Crystal record: BaZn2GeGa (I4mm)

BaZn2GeGa was built from BaZn2GeSi (I4mm) by replacing Si by Ga.

The geometry is from PBEsol (420 eV cutoff) under symmetry constraints. Values from the hybrid HSE06 follow a separate relaxation.

Computing times, on virtual CPUs of a shared Intel Xeon server
Method | k-points | One run
PBEsol | 9×9×9 | 83 s on 1 CPU
r2SCAN | 9×9×9 | 92 s on 1 CPU
HSE06 | 7×7×7 | 1.7 min on 4 CPUs
One run is the wall time to compute the 5-atom cell from scratch, at fixed geometry with those k-points, plus any analysis of its bands, orbitals and charges, which differs between methods.

The plasma energy is the unscreened one, from the bands' slopes on the Fermi surface, which was sampled on a fine grid of its own, and not on the k-mesh. It is not the plasmon's energy, which is shifted by transitions between bands. Among metals that have been measured, Drude fits to optical data mostly come within 10% of such values for simple and noble metals. They are up to about 40% lower for transition metals and their compounds, and lower still for strongly correlated ones. The mean over directions is a root mean square. The resistivity is only the part that phonons cause in a perfect, ordered crystal, by the Boltzmann equation with harmonic phonons and no thermal expansion. In tests, half of 74 compounds measured 1.1 to 2 times r2SCAN's value, or 1.2 to 2.1 times PBEsol's, in part from their defects. A quarter measured more, carbides often several times as much, and a few about a third less than was computed. The mean over directions is the inverse of the mean conductivity, and is near a polycrystal's value. HSE06 tends to make a metal's bands too wide and its moments too large, so a GGA is often nearer to measurement.

data_BaZn2GeGa
_symmetry_space_group_name_H-M 'I4mm'
_symmetry_Int_Tables_number 107
_cell_length_a 4.421
_cell_length_b 4.421
_cell_length_c 10.716
_cell_angle_alpha 90
_cell_angle_beta 90
_cell_angle_gamma 90
loop_
_atom_site_label
_atom_site_fract_x
_atom_site_fract_y
_atom_site_fract_z
Ga1 0 0 0.377
Zn1 0 0.5 0.2514
Ge1 0 0 0.6199
Ba1 0 0 0.0004

At 0 K, PBEsol finds no imaginary vibration in a supercell of 135 atoms.

Property | PBEsol | HSE06
Formation energy (eV/atom) | −0.408 | −0.410
Volume per atom (Å³) | 20.95 | 22.03
Resistivity from phonons at 300 K (mean over directions), in μΩ cm | 24.5 | n/a
Drude plasma energy (mean over directions), in eV | 4.61 | n/a

It has no band gap in PBEsol. It has none in HSE06 either.